Relaxed structures: CdMoF6

Biaxial strain was applied to CdMoF6 in the (0001) plane. Positive strain is tensile. The atoms and the rest of the lattice relaxed, so that the only stress is the imposed one.

CdMoF6 (R-3), spin-polarized, relaxed in r2SCAN (our DFT code):
{"group": "R-3", "cell": {"a": 5.221, "c": 14.994}, "sites": [["Cd", "3a", 0, 0, 0], ["F", "18f", 0.0107, 0.7053, 0.5785], ["Mo", "3b", 0, 0, 0.5]]}

CdMoF6 (R-3), spin-polarized, relaxed in r2SCAN+rVV10 (our DFT code):
{"group": "R-3", "cell": {"a": 5.075, "c": 15.039}, "sites": [["Cd", "3a", 0, 0, 0], ["F", "18f", 0.0062, 0.3108, 0.4214], ["Mo", "3b", 0, 0, 0.5]]}

CdMoF6 (R-3), spin-polarized, relaxed in HSE06 (our DFT code) (doubtful: it relaxed to a cell whose proportions differ from the given one's by over 8%):
{"group": "R-3", "cell": {"a": 5.604, "c": 14.736}, "sites": [["Cd", "3a", 0, 0, 0], ["F", "18f", 0.0275, 0.6039, 0.2455], ["Mo", "3b", 0, 0, 0.5]]}

CdMoF6 (R-3), spin-polarized, relaxed in WC (SIESTA):
{"group": "R-3", "cell": {"a": 5.161, "c": 14.957}, "sites": [["Cd", "3a", 0, 0, 0], ["F", "18f", 0.0045, 0.3055, 0.421], ["Mo", "3b", 0, 0, 0.5]]}

CdMoF6 (R-3), -1.6% biaxial strain in the (0001) plane, spin-polarized, relaxed in r2SCAN (our DFT code):
{"group": "R-3", "cell": {"a": 5.136, "c": 15.175}, "sites": [["Cd", "3a", 0, 0, 0], ["F", "18f", 0.0044, 0.6984, 0.5781], ["Mo", "3b", 0, 0, 0.5]]}

CdMoF6 (R-3), -1.6% biaxial strain in the (0001) plane, spin-polarized, relaxed in PBEsol (our DFT code):
{"group": "R-3", "cell": {"a": 5.274, "c": 14.977}, "sites": [["Cd", "3a", 0, 0, 0], ["F", "18f", 0.0196, 0.3049, 0.5786], ["Mo", "3b", 0, 0, 0.5]]}

CdMoF6 (R-3), -1.6% biaxial strain in the (0001) plane, spin-polarized, relaxed in r2SCAN+rVV10 (our DFT code):
{"group": "R-3", "cell": {"a": 4.993, "c": 15.257}, "sites": [["Cd", "3a", 0, 0, 0], ["F", "18f", 0.0103, 0.316, 0.4219], ["Mo", "3b", 0, 0, 0.5]]}

CdMoF6 (R-3), -1.6% biaxial strain in the (0001) plane, spin-polarized, relaxed in HSE06 (our DFT code) (doubtful: it relaxed to a cell whose proportions differ from the given one's by over 8%):
{"group": "R-3", "cell": {"a": 5.51, "c": 14.885}, "sites": [["Cd", "3a", 0, 0, 0], ["F", "18f", 0.0272, 0.6147, 0.2451], ["Mo", "3b", 0, 0, 0.5]]}

CdMoF6 (R-3), -1.6% biaxial strain in the (0001) plane, spin-polarized, relaxed in WC (SIESTA):
{"group": "R-3", "cell": {"a": 5.078, "c": 15.187}, "sites": [["Cd", "3a", 0, 0, 0], ["F", "18f", 0.0087, 0.6975, 0.4217], ["Mo", "3b", 0, 0, 0.5]]}

CdMoF6 (R-3), -0.8% biaxial strain in the (0001) plane, spin-polarized, relaxed in r2SCAN (our DFT code):
{"group": "R-3", "cell": {"a": 5.178, "c": 15.083}, "sites": [["Cd", "3a", 0, 0, 0], ["F", "18f", 0.0074, 0.3057, 0.5783], ["Mo", "3b", 0, 0, 0.5]]}

CdMoF6 (R-3), -0.8% biaxial strain in the (0001) plane, spin-polarized, relaxed in PBEsol (our DFT code):
{"group": "R-3", "cell": {"a": 5.316, "c": 14.901}, "sites": [["Cd", "3a", 0, 0, 0], ["F", "18f", 0.0235, 0.7188, 0.5788], ["Mo", "3b", 0, 0, 0.5]]}

CdMoF6 (R-3), -0.8% biaxial strain in the (0001) plane, spin-polarized, relaxed in r2SCAN+rVV10 (our DFT code):
{"group": "R-3", "cell": {"a": 5.034, "c": 15.145}, "sites": [["Cd", "3a", 0, 0, 0], ["F", "18f", 0.0084, 0.3135, 0.4216], ["Mo", "3b", 0, 0, 0.5]]}

CdMoF6 (R-3), -0.8% biaxial strain in the (0001) plane, spin-polarized, relaxed in HSE06 (our DFT code) (doubtful: it relaxed to a cell whose proportions differ from the given one's by over 8%):
{"group": "R-3", "cell": {"a": 5.555, "c": 14.816}, "sites": [["Cd", "3a", 0, 0, 0], ["F", "18f", 0.0273, 0.6095, 0.2453], ["Mo", "3b", 0, 0, 0.5]]}

CdMoF6 (R-3), -0.8% biaxial strain in the (0001) plane, spin-polarized, relaxed in WC (SIESTA):
{"group": "R-3", "cell": {"a": 5.119, "c": 15.08}, "sites": [["Cd", "3a", 0, 0, 0], ["F", "18f", 0.0065, 0.3083, 0.4214], ["Mo", "3b", 0, 0, 0.5]]}

CdMoF6 (R-3), +0.8% biaxial strain in the (0001) plane, spin-polarized, relaxed in r2SCAN (our DFT code):
{"group": "R-3", "cell": {"a": 5.262, "c": 14.913}, "sites": [["Cd", "3a", 0, 0, 0], ["F", "18f", 0.0141, 0.3052, 0.5787], ["Mo", "3b", 0, 0, 0.5]]}

CdMoF6 (R-3), +0.8% biaxial strain in the (0001) plane, spin-polarized, relaxed in PBEsol (our DFT code):
{"group": "R-3", "cell": {"a": 5.402, "c": 14.751}, "sites": [["Cd", "3a", 0, 0, 0], ["F", "18f", 0.0289, 0.394, 0.2459], ["Mo", "3b", 0, 0, 0.5]]}

CdMoF6 (R-3), +0.8% biaxial strain in the (0001) plane, spin-polarized, relaxed in r2SCAN+rVV10 (our DFT code):
{"group": "R-3", "cell": {"a": 5.115, "c": 14.936}, "sites": [["Cd", "3a", 0, 0, 0], ["F", "18f", 0.0039, 0.308, 0.4212], ["Mo", "3b", 0, 0, 0.5]]}

CdMoF6 (R-3), +0.8% biaxial strain in the (0001) plane, spin-polarized, relaxed in WC (SIESTA):
{"group": "R-3", "cell": {"a": 5.202, "c": 14.872}, "sites": [["Cd", "3a", 0, 0, 0], ["F", "18f", 0.0015, 0.6991, 0.4209], ["Mo", "3b", 0, 0, 0.5]]}

CdMoF6 (R-3), +1.6% biaxial strain in the (0001) plane, spin-polarized, relaxed in r2SCAN (our DFT code):
{"group": "R-3", "cell": {"a": 5.303, "c": 14.833}, "sites": [["Cd", "3a", 0, 0, 0], ["F", "18f", 0.0177, 0.305, 0.5789], ["Mo", "3b", 0, 0, 0.5]]}

CdMoF6 (R-3), +1.6% biaxial strain in the (0001) plane, spin-polarized, relaxed in PBEsol (our DFT code):
{"group": "R-3", "cell": {"a": 5.445, "c": 14.677}, "sites": [["Cd", "3a", 0, 0, 0], ["F", "18f", 0.0291, 0.6306, 0.2461], ["Mo", "3b", 0, 0, 0.5]]}

CdMoF6 (R-3), +1.6% biaxial strain in the (0001) plane, spin-polarized, relaxed in r2SCAN+rVV10 (our DFT code):
{"group": "R-3", "cell": {"a": 5.156, "c": 14.837}, "sites": [["Cd", "3a", 0, 0, 0], ["F", "18f", 0.0013, 0.6963, 0.421], ["Mo", "3b", 0, 0, 0.5]]}

CdMoF6 (R-3), +1.6% biaxial strain in the (0001) plane, spin-polarized, relaxed in WC (SIESTA):
{"group": "R-3", "cell": {"a": 5.243, "c": 14.772}, "sites": [["Cd", "3a", 0, 0, 0], ["F", "18f", 0.0011, 0.7006, 0.5794], ["Mo", "3b", 0, 0, 0.5]]}

CdMoF6 (R-3), +1.6% biaxial strain in the (0001) plane, other dimensions held, spin-polarized, relaxed in r2SCAN (our DFT code):
{"group": "R-3", "cell": {"a": 5.303, "c": 14.996}, "sites": [["Cd", "3a", 0, 0, 0], ["F", "18f", 0.0217, 0.3062, 0.5785], ["Mo", "3b", 0, 0, 0.5]]}

CdMoF6 (R-3), +1.6% biaxial strain in the (0001) plane, other dimensions held, spin-polarized, relaxed in PBEsol (our DFT code):
{"group": "R-3", "cell": {"a": 5.445, "c": 14.829}, "sites": [["Cd", "3a", 0, 0, 0], ["F", "18f", 0.028, 0.6265, 0.2457], ["Mo", "3b", 0, 0, 0.5]]}

CdMoF6 (R-3), +1.6% biaxial strain in the (0001) plane, other dimensions held, spin-polarized, relaxed in r2SCAN+rVV10 (our DFT code):
{"group": "R-3", "cell": {"a": 5.156, "c": 15.04}, "sites": [["Cd", "3a", 0, 0, 0], ["F", "18f", 0.0032, 0.3052, 0.5785], ["Mo", "3b", 0, 0, 0.5]]}

CdMoF6 (R-3), +1.6% biaxial strain in the (0001) plane, other dimensions held, spin-polarized, relaxed in HSE06 (our DFT code) (doubtful: it relaxed to a cell whose proportions differ from the given one's by over 8%):
{"group": "R-3", "cell": {"a": 5.689, "c": 14.736}, "sites": [["Cd", "3a", 0, 0, 0], ["F", "18f", 0.0268, 0.5885, 0.2455], ["Mo", "3b", 0, 0, 0.5]]}

CdMoF6 (R-3), +1.6% biaxial strain in the (0001) plane, other dimensions held, spin-polarized, relaxed in WC (SIESTA):
{"group": "R-3", "cell": {"a": 5.243, "c": 14.957}, "sites": [["Cd", "3a", 0, 0, 0], ["F", "18f", 0.0053, 0.7037, 0.5789], ["Mo", "3b", 0, 0, 0.5]]}
